Relaxed structures: TaWNb2Si4P4

In TaWNb2Si4P4, every P atom was replaced by As or Sb. Each began in the structure of TaWNb2Si4P4, and the atoms and the lattice relaxed within its symmetry.

TaWNb2Si4P4 (I4mm), relaxed in SG4 (VASP):
{"group": "I4mm", "cell": {"a": 4.782, "c": 15.248}, "sites": [["Nb", "4b", 0, 0.5, 0.2357], ["P", "2a", 0, 0, 0.1681], ["P", "2a", 0, 0, 0.6718], ["P", "4b", 0, 0.5, 0.0643], ["Si", "8c", 0.2499, 0.2499, 0.8684], ["Ta", "2a", 0, 0, 0.5006], ["W", "2a", 0, 0, 0.9984]]}

TaWNb2Si4P4 (I4mm), relaxed in r2SCAN+SOC (our DFT code):
{"group": "I4mm", "cell": {"a": 4.833, "c": 15.312}, "sites": [["Nb", "4b", 0, 0.5, 0.2359], ["P", "2a", 0, 0, 0.1687], ["P", "2a", 0, 0, 0.6727], ["P", "4b", 0, 0.5, 0.0629], ["Si", "8c", 0.2499, 0.2499, 0.8688], ["Ta", "2a", 0, 0, 0.5005], ["W", "2a", 0, 0, 0.9981]]}

TaWNb2Si4P4 (I4mm), relaxed in HSE06 (our DFT code):
{"group": "I4mm", "cell": {"a": 4.813, "c": 15.23}, "sites": [["Nb", "4b", 0, 0.5, 0.2356], ["P", "2a", 0, 0, 0.1686], ["P", "2a", 0, 0, 0.6725], ["P", "4b", 0, 0.5, 0.0636], ["Si", "8c", 0.2498, 0.2498, 0.8685], ["Ta", "2a", 0, 0, 0.5007], ["W", "2a", 0, 0, 0.9986]]}

TaWNb2Si4P4 (I4mm), relaxed in vdW-DF2 (SIESTA):
{"group": "I4mm", "cell": {"a": 4.981, "c": 15.669}, "sites": [["Nb", "4b", 0, 0.5, 0.2362], ["P", "2a", 0, 0, 0.171], ["P", "2a", 0, 0, 0.6745], ["P", "4b", 0, 0.5, 0.0613], ["Si", "8c", 0.2499, 0.2499, 0.3687], ["Ta", "2a", 0, 0, 0.5003], ["W", "2a", 0, 0, 0.9975]]}

TaWNb2Si4As4 (I4mm), relaxed in PBEsol (our DFT code):
{"group": "I4mm", "cell": {"a": 4.909, "c": 15.571}, "sites": [["As", "2a", 0, 0, 0.1714], ["As", "2a", 0, 0, 0.6746], ["As", "4b", 0, 0.5, 0.0617], ["Nb", "4b", 0, 0.5, 0.2406], ["Si", "8c", 0.2499, 0.2499, 0.8685], ["Ta", "2a", 0, 0, 0.4959], ["W", "2a", 0, 0, 0.9925]]}

TaWNb2Si4As4 (I4mm), relaxed in HSE06 (our DFT code):
{"group": "I4mm", "cell": {"a": 4.924, "c": 15.547}, "sites": [["As", "2a", 0, 0, 0.1712], ["As", "2a", 0, 0, 0.6747], ["As", "4b", 0, 0.5, 0.0618], ["Nb", "4b", 0, 0.5, 0.2404], ["Si", "8c", 0.2498, 0.2498, 0.8684], ["Ta", "2a", 0, 0, 0.496], ["W", "2a", 0, 0, 0.9928]]}

TaWNb2Si4Sb4 (I4mm), relaxed in PBEsol (our DFT code):
{"group": "I4mm", "cell": {"a": 5.132, "c": 16.113}, "sites": [["Nb", "4b", 0, 0.5, 0.248], ["Sb", "2a", 0, 0, 0.1758], ["Sb", "2a", 0, 0, 0.6771], ["Sb", "4b", 0, 0.5, 0.0588], ["Si", "8c", 0.2497, 0.2497, 0.8684], ["Ta", "2a", 0, 0, 0.4881], ["W", "2a", 0, 0, 0.9846]]}

TaWNb2Si4Sb4 (I4mm), relaxed in SG4 (VASP):
{"group": "I4mm", "cell": {"a": 5.122, "c": 16.085}, "sites": [["Nb", "4b", 0, 0.5, 0.2479], ["Sb", "2a", 0, 0, 0.1756], ["Sb", "2a", 0, 0, 0.6769], ["Sb", "4b", 0, 0.5, 0.0591], ["Si", "8c", 0.2497, 0.2497, 0.8683], ["Ta", "2a", 0, 0, 0.4881], ["W", "2a", 0, 0, 0.9848]]}

TaWNb2Si4Sb4 (I4mm), relaxed in r2SCAN+SOC (our DFT code):
{"group": "I4mm", "cell": {"a": 5.166, "c": 16.21}, "sites": [["Nb", "4b", 0, 0.5, 0.2484], ["Sb", "2a", 0, 0, 0.1758], ["Sb", "2a", 0, 0, 0.6772], ["Sb", "4b", 0, 0.5, 0.0582], ["Si", "8c", 0.2497, 0.2497, 0.8686], ["Ta", "2a", 0, 0, 0.4878], ["W", "2a", 0, 0, 0.9842]]}

TaWNb2Si4Sb4 (I4mm), relaxed in HSE06 (our DFT code):
{"group": "I4mm", "cell": {"a": 5.147, "c": 16.075}, "sites": [["Nb", "4b", 0, 0.5, 0.2476], ["Sb", "2a", 0, 0, 0.1755], ["Sb", "2a", 0, 0, 0.6771], ["Sb", "4b", 0, 0.5, 0.0589], ["Si", "8c", 0.2495, 0.2495, 0.8684], ["Ta", "2a", 0, 0, 0.4884], ["W", "2a", 0, 0, 0.9851]]}

TaWNb2Si4Sb4 (I4mm), relaxed in vdW-DF2 (SIESTA):
{"group": "I4mm", "cell": {"a": 5.347, "c": 17.069}, "sites": [["Nb", "4b", 0, 0.5, 0.2524], ["Sb", "2a", 0, 0, 0.1803], ["Sb", "2a", 0, 0, 0.6814], ["Sb", "4b", 0, 0.5, 0.0548], ["Si", "8c", 0.2499, 0.2499, 0.3686], ["Ta", "2a", 0, 0, 0.4837], ["W", "2a", 0, 0, 0.9787]]}

TaWNb2Si4As4 (I4mm), held on the lattice of TaWNb2Si4P4, relaxed in r2SCAN (our DFT code):
{"group": "I4mm", "cell": {"a": 4.833, "c": 15.315}, "sites": [["As", "2a", 0, 0, 0.1711], ["As", "2a", 0, 0, 0.6743], ["As", "4b", 0, 0.5, 0.062], ["Nb", "4b", 0, 0.5, 0.2403], ["Si", "8c", 0.25, 0.25, 0.8685], ["Ta", "2a", 0, 0, 0.4961], ["W", "2a", 0, 0, 0.993]]}

TaWNb2Si4As4 (I4mm), held on the lattice of TaWNb2Si4P4, relaxed in PBEsol (our DFT code):
{"group": "I4mm", "cell": {"a": 4.794, "c": 15.259}, "sites": [["As", "2a", 0, 0, 0.1708], ["As", "2a", 0, 0, 0.6737], ["As", "4b", 0, 0.5, 0.0627], ["Nb", "4b", 0, 0.5, 0.2402], ["Si", "8c", 0.25, 0.25, 0.8683], ["Ta", "2a", 0, 0, 0.4961], ["W", "2a", 0, 0, 0.9933]]}

TaWNb2Si4As4 (I4mm), held on the lattice of TaWNb2Si4P4, relaxed in HSE06 (our DFT code):
{"group": "I4mm", "cell": {"a": 4.813, "c": 15.23}, "sites": [["As", "2a", 0, 0, 0.1709], ["As", "2a", 0, 0, 0.674], ["As", "4b", 0, 0.5, 0.0626], ["Nb", "4b", 0, 0.5, 0.24], ["Si", "8c", 0.2499, 0.2499, 0.8682], ["Ta", "2a", 0, 0, 0.4962], ["W", "2a", 0, 0, 0.9935]]}
